Relaxed structures: LaYAl2O6

Biaxial strain was applied to LaYAl2O6 in the (0001) plane. Positive strain is tensile. The atoms and the rest of the lattice relaxed, so that the only stress is the imposed one.

LaYAl2O6 (R32), relaxed in revPBE (SIESTA):
{"group": "R32", "cell": {"a": 5.393, "c": 13.08}, "sites": [["Al", "6c", 0, 0, 0.2503], ["La", "3a", 0, 0, 0], ["O", "9d", 0, 0.4517, 0], ["O", "9e", 0, 0.5706, 0.5], ["Y", "3b", 0, 0, 0.5]]}

LaYAl2O6 (R32), -0.5% biaxial strain in the (0001) plane, relaxed in PBE (VASP):
{"group": "R32", "cell": {"a": 5.336, "c": 13.032}, "sites": [["Al", "6c", 0, 0, 0.2502], ["La", "3a", 0, 0, 0], ["O", "9d", 0, 0.4503, 0], ["O", "9e", 0, 0.5718, 0.5], ["Y", "3b", 0, 0, 0.5]]}

LaYAl2O6 (R32), -0.5% biaxial strain in the (0001) plane, relaxed in LAK (VASP):
{"group": "R32", "cell": {"a": 5.326, "c": 13.031}, "sites": [["Al", "6c", 0, 0, 0.2503], ["La", "3a", 0, 0, 0], ["O", "9d", 0, 0.4548, 0], ["O", "9e", 0, 0.5669, 0.5], ["Y", "3b", 0, 0, 0.5]]}

LaYAl2O6 (R32), -0.5% biaxial strain in the (0001) plane, relaxed in revPBE (SIESTA):
{"group": "R32", "cell": {"a": 5.365, "c": 13.11}, "sites": [["Al", "6c", 0, 0, 0.2503], ["La", "3a", 0, 0, 0], ["O", "9d", 0, 0.4533, 0], ["O", "9e", 0, 0.5694, 0.5], ["Y", "3b", 0, 0, 0.5]]}

LaYAl2O6 (R32), -1% biaxial strain in the (0001) plane, relaxed in PBE (VASP):
{"group": "R32", "cell": {"a": 5.309, "c": 13.064}, "sites": [["Al", "6c", 0, 0, 0.2502], ["La", "3a", 0, 0, 0], ["O", "9d", 0, 0.4517, 0], ["O", "9e", 0, 0.5708, 0.5], ["Y", "3b", 0, 0, 0.5]]}

LaYAl2O6 (R32), -1% biaxial strain in the (0001) plane, relaxed in LAK (VASP):
{"group": "R32", "cell": {"a": 5.3, "c": 13.062}, "sites": [["Al", "6c", 0, 0, 0.2502], ["La", "3a", 0, 0, 0], ["O", "9d", 0, 0.4562, 0], ["O", "9e", 0, 0.5658, 0.5], ["Y", "3b", 0, 0, 0.5]]}

LaYAl2O6 (R32), -1% biaxial strain in the (0001) plane, relaxed in revPBE (SIESTA):
{"group": "R32", "cell": {"a": 5.338, "c": 13.14}, "sites": [["Al", "6c", 0, 0, 0.2502], ["La", "3a", 0, 0, 0], ["O", "9d", 0, 0.4546, 0], ["O", "9e", 0, 0.5683, 0.5], ["Y", "3b", 0, 0, 0.5]]}

LaYAl2O6 (R32), -1.5% biaxial strain in the (0001) plane, relaxed in PBE (VASP):
{"group": "R32", "cell": {"a": 5.282, "c": 13.097}, "sites": [["Al", "6c", 0, 0, 0.2501], ["La", "3a", 0, 0, 0], ["O", "9d", 0, 0.4531, 0], ["O", "9e", 0, 0.5697, 0.5], ["Y", "3b", 0, 0, 0.5]]}

LaYAl2O6 (R32), -1.5% biaxial strain in the (0001) plane, relaxed in LAK (VASP):
{"group": "R32", "cell": {"a": 5.273, "c": 13.093}, "sites": [["Al", "6c", 0, 0, 0.2502], ["La", "3a", 0, 0, 0], ["O", "9d", 0, 0.4575, 0], ["O", "9e", 0, 0.5648, 0.5], ["Y", "3b", 0, 0, 0.5]]}

LaYAl2O6 (R32), -1.5% biaxial strain in the (0001) plane, other dimensions held, relaxed in PBE (VASP):
{"group": "R32", "cell": {"a": 5.282, "c": 13.0}, "sites": [["Al", "6c", 0, 0, 0.2501], ["La", "3a", 0, 0, 0], ["O", "9d", 0, 0.453, 0], ["O", "9e", 0, 0.5695, 0.5], ["Y", "3b", 0, 0, 0.5]]}

LaYAl2O6 (R32), -1.5% biaxial strain in the (0001) plane, other dimensions held, relaxed in LAK (VASP):
{"group": "R32", "cell": {"a": 5.273, "c": 13.002}, "sites": [["Al", "6c", 0, 0, 0.2502], ["La", "3a", 0, 0, 0], ["O", "9d", 0, 0.4574, 0], ["O", "9e", 0, 0.5646, 0.5], ["Y", "3b", 0, 0, 0.5]]}
